Relaxed structures: Ga4AlSb5

Films of Ga4AlSb5 with (11-20) faces were cut to different thicknesses. Each has the bulk's composition, and bare surfaces. Indices refer to the conventional cell of the ordered crystal (R3m). On the cubic axes of the simpler crystal in which Al and Ga aren't told apart, (11-20) is of the type {110}. The in-plane lattice was held at the bulk's, and all atoms relaxed.

The (11-20) surface of Ga4AlSb5 (R3m), 4.3 Å film, relaxed in PBEsol:
20
Lattice="17.8299 0 0 -1.0514 7.4252 0 0 0 15.1649" pbc="T T F"
Sb 16.614 1.285 6.22
Sb 9.271 2.8 6.21
Sb 1.942 4.229 6.216
Sb 12.411 5.761 6.212
Sb 5.067 7.229 6.185
Ga 14.319 0.579 7.305
Al 6.992 2.036 7.335
Ga -0.354 3.53 7.301
Ga 10.119 5.051 7.3
Ga 2.793 6.482 7.288
Al 6.466 5.749 7.83
Ga 10.645 1.339 7.865
Ga 3.319 2.77 7.877
Ga 13.793 4.292 7.86
Ga -0.88 7.242 7.864
Sb 2.468 0.516 8.949
Sb 16.088 4.997 8.945
Sb 12.936 2.049 8.953
Sb 5.592 3.517 8.98
Sb 8.745 6.512 8.955

The (11-20) surface of Ga4AlSb5 (R3m), 6.5 Å film, relaxed in PBEsol:
30
Lattice="17.8299 0 0 -1.0514 7.4252 0 0 0 17.3297" pbc="T T F"
Sb 16.807 1.087 6.243
Sb 9.49 2.561 6.238
Sb 2.124 4.055 6.248
Sb 12.617 5.543 6.243
Sb 5.26 7.019 6.224
Ga 14.321 0.575 6.943
Ga -0.365 3.542 6.944
Ga 10.131 5.021 6.936
Ga 2.781 6.511 6.95
Al 6.998 2.04 6.969
Ga 17.601 0.231 8.665
Sb 2.441 0.55 8.665
Ga 10.273 1.701 8.665
Sb 12.94 2.037 8.665
Ga 2.924 3.194 8.665
Sb 5.594 3.534 8.665
Ga 13.409 4.686 8.665
Sb 16.079 5.006 8.665
Al 6.065 6.196 8.665
Sb 8.749 6.48 8.665
Ga 14.321 0.575 10.386
Al 6.998 2.04 10.36
Ga -0.365 3.542 10.385
Ga 10.131 5.021 10.393
Ga 2.781 6.511 10.38
Sb 16.807 1.087 11.087
Sb 9.49 2.561 11.092
Sb 2.124 4.055 11.081
Sb 12.617 5.543 11.087
Sb 5.26 7.019 11.106

The (11-20) surface of Ga4AlSb5 (R3m), 8.7 Å film, relaxed in PBEsol:
40
Lattice="17.8299 0 0 -1.0514 7.4252 0 0 0 19.4946" pbc="T T F"
Sb 16.804 1.091 6.21
Sb 9.487 2.571 6.207
Sb 2.126 4.056 6.214
Sb 12.616 5.548 6.205
Sb 5.247 7.034 6.16
Ga 14.37 0.52 7.047
Ga -0.31 3.486 7.047
Ga 10.183 4.973 7.039
Ga 2.831 6.456 7.044
Al 7.052 1.979 7.079
Ga 17.698 0.129 8.532
Ga 10.366 1.611 8.535
Ga 3.013 3.094 8.538
Ga 13.506 4.586 8.529
Al 6.145 6.098 8.499
Sb 2.502 0.486 8.741
Sb 12.998 1.976 8.748
Sb 5.648 3.473 8.749
Sb 16.141 4.944 8.741
Sb 8.801 6.427 8.736
Sb 12.472 5.689 10.747
Sb 5.123 7.185 10.746
Sb 16.667 1.231 10.754
Sb 9.326 2.714 10.758
Sb 1.977 4.198 10.754
Ga 14.032 0.873 10.965
Al 6.671 2.385 10.996
Ga 17.172 3.841 10.962
Ga 9.84 5.324 10.959
Ga 2.487 6.807 10.956
Ga 13.844 4.233 12.447
Al 6.526 5.692 12.416
Ga -0.836 7.198 12.448
Ga 10.709 1.261 12.455
Ga 3.357 2.743 12.45
Sb 2.651 0.343 13.28
Sb 13.141 1.836 13.29
Sb 5.773 3.322 13.334
Sb 16.279 4.804 13.285
Sb 8.962 6.284 13.288
